Relaxed structures: CuInO2

In CuInO2, one Cu atom in 7 was replaced by Co or Ni. All runs used one cell of 28 atoms, in which the atoms and the lattice relaxed.

Co substituting for Cu in CuInO2 (R-3m), 1 in 7, spin-polarized, relaxed in r2SCAN (VASP):
{"group": "R-3", "cell": {"a": 8.77, "c": 17.384}, "sites": [["Co", "3a", 0, 0, 0], ["Cu", "18f", 0.0505, 0.8092, 0.6668], ["In", "3b", 0, 0, 0.5], ["In", "18f", 0.0475, 0.8083, 0.1673], ["O", "6c", 0, 0, 0.1046], ["O", "18f", 0.0474, 0.81, 0.7727], ["O", "18f", 0.0492, 0.8106, 0.561]]}

Co substituting for Cu in CuInO2 (R-3m), 1 in 7, spin-polarized, relaxed in PBEsol (VASP):
{"group": "R-3", "cell": {"a": 8.767, "c": 17.297}, "sites": [["Co", "3a", 0, 0, 0], ["Cu", "18f", 0.0509, 0.2413, 0.6671], ["In", "3b", 0, 0, 0.5], ["In", "18f", 0.0475, 0.2395, 0.167], ["O", "6c", 0, 0, 0.1037], ["O", "18f", 0.0471, 0.2366, 0.7728], ["O", "18f", 0.0491, 0.2385, 0.5614]]}

Ni substituting for Cu in CuInO2 (R-3m), 1 in 7, spin-polarized, relaxed in r2SCAN (VASP):
{"group": "R-3", "cell": {"a": 8.768, "c": 17.377}, "sites": [["Cu", "18f", 0.0492, 0.8095, 0.6668], ["In", "3b", 0, 0, 0.5], ["In", "18f", 0.0476, 0.8089, 0.1669], ["Ni", "3a", 0, 0, 0], ["O", "6c", 0, 0, 0.1045], ["O", "18f", 0.0475, 0.8099, 0.7726], ["O", "18f", 0.0485, 0.8101, 0.5611]]}

Ni substituting for Cu in CuInO2 (R-3m), 1 in 7, spin-polarized, relaxed in PBEsol (VASP):
{"group": "R-3", "cell": {"a": 8.761, "c": 17.296}, "sites": [["Cu", "18f", 0.0491, 0.8094, 0.6669], ["In", "3b", 0, 0, 0.5], ["In", "18f", 0.0476, 0.8088, 0.1666], ["Ni", "3a", 0, 0, 0], ["O", "6c", 0, 0, 0.1042], ["O", "18f", 0.0474, 0.8102, 0.7725], ["O", "18f", 0.0481, 0.8099, 0.5613]]}
